Relaxed structures: Ge2Si3

One point defect at a time was put into Ge2Si3: Si vacancy (site 2 of 3); Ge vacancy (next to 3 Ge and 1 Si); Ge vacancy (next to 1 Ge and 3 Si). The perfect cell has 30 atoms. Its lattice was held, and the atoms relaxed.

Ge2Si3 (C2/m), relaxed in PBEsol (GPAW):
{"group": "C2/m", "cell": {"a": 12.975, "b": 3.92, "c": 9.576, "beta": 119.52}, "sites": [["Ge", "4i", 0.1971, 0, 0.422], ["Ge", "4i", 0.199, 0, 0.1669], ["Si", "4i", 0.0028, 0, 0.6249], ["Si", "4i", 0.0964, 0.5, 0.0173], ["Si", "4i", 0.097, 0.5, 0.7718]]}

A neutral Si vacancy (site 2 of 3) in Ge2Si3 (C2/m), 30-atom cell, relaxed in PBEsol (GPAW):
29
Lattice="-6.4873 -5.8796 0.0004 -6.4873 5.8796 0.0004 4.7185 0 -8.3328" pbc="T T T"
Si -0.571 -3.92 -8.152
Si -0.503 0.052 -8.123
Si -0.503 3.868 -8.123
Ge 0.106 -1.957 -6.917
Ge -6.382 -0.003 -6.916
Ge -0.167 1.96 -6.622
Si -3.984 -0.027 -6.455
Si -3.984 3.947 -6.455
Si -4.154 -3.92 -6.333
Ge -3.149 1.96 -5.286
Si -3.491 -1.959 -5.167
Si -9.978 -0.001 -5.167
Ge -1.099 -1.822 -4.775
Ge -7.586 -0.138 -4.774
Ge -7.02 -2.36 -3.623
Ge -0.533 0.4 -3.623
Ge -6.919 1.96 -3.55
Si -4.497 1.96 -3.184
Si -4.649 -1.973 -3.093
Si -11.136 0.013 -3.092
Si -4.055 -3.92 -1.867
Si -4.09 0.023 -1.876
Si -4.09 3.896 -1.876
Ge -8.192 -2 -1.448
Ge -1.705 0.04 -1.449
Ge -8.147 1.96 -1.39
Si -7.542 -0.041 -0.178
Si -7.542 3.961 -0.178
Si -7.679 -3.92 -0.079

A neutral Ge vacancy (next to 3 Ge and 1 Si) in Ge2Si3 (C2/m), 30-atom cell, relaxed in PBEsol (GPAW):
29
Lattice="-6.4873 -5.8796 0.0004 -6.4873 5.8796 0.0004 4.7185 0 -8.3328" pbc="T T T"
Si -0.495 -3.92 -8.242
Si -0.638 -0.038 -8.149
Si -0.638 3.957 -8.149
Ge 0.015 -1.995 -6.877
Ge -6.472 0.035 -6.876
Ge -0.038 1.96 -6.927
Si -4.127 -3.92 -6.453
Si -4.089 0.025 -6.434
Si -4.089 3.895 -6.434
Si -3.526 -5.865 -5.226
Si -3.526 -1.975 -5.226
Si -3.695 1.96 -5.108
Ge -1.262 1.96 -4.761
Ge -1.154 -2.366 -4.7
Ge -7.641 0.406 -4.7
Ge -7.077 -1.818 -3.54
Ge -0.59 -0.142 -3.54
Si -4.683 -1.955 -3.152
Si -11.17 -0.005 -3.151
Si -4.94 1.96 -3.027
Si -4.01 -3.92 -1.983
Si -4.199 0.001 -1.881
Si -4.199 3.919 -1.881
Ge -7.987 1.96 -1.708
Ge -8.285 -1.953 -1.397
Ge -1.798 -0.007 -1.398
Si -7.607 -3.92 -0.166
Si -7.679 0.058 -0.189
Si -7.679 3.861 -0.189

A neutral Ge vacancy (next to 1 Ge and 3 Si) in Ge2Si3 (C2/m), 30-atom cell, spin-polarized, relaxed in PBEsol (GPAW):
29
Lattice="-6.4873 -5.8796 0.0004 -6.4873 5.8796 0.0004 4.7185 0 -8.3328" pbc="T T T"
Si -0.464 0 -8.299
Si -0.648 -3.917 -8.177
Si -0.648 3.917 -8.177
Ge 0.015 -1.923 -6.917
Ge -6.444 0 -6.948
Ge 0.015 1.923 -6.917
Si -4.08 -3.962 -6.511
Si -4.041 0 -6.459
Si -4.08 3.962 -6.511
Si -3.531 -1.995 -5.258
Si -3.531 1.995 -5.258
Si 2.797 0 -5.161
Ge -7.742 0 -4.814
Ge -1.177 -1.859 -4.731
Ge -1.177 1.859 -4.731
Ge -7.048 -1.964 -3.522
Ge -7.048 1.964 -3.522
Si -4.634 -1.954 -3.159
Si -4.634 1.954 -3.159
Ge -0.959 0 -3.011
Si 1.626 0 -3.038
Si -3.863 0 -2.017
Si -4.157 -3.913 -1.887
Si -4.157 3.913 -1.887
Ge -8.257 -2.044 -1.385
Ge -8.257 2.044 -1.385
Si -7.685 -4.18 -0.276
Si -7.685 4.18 -0.276
Si -7.578 0 -0.198
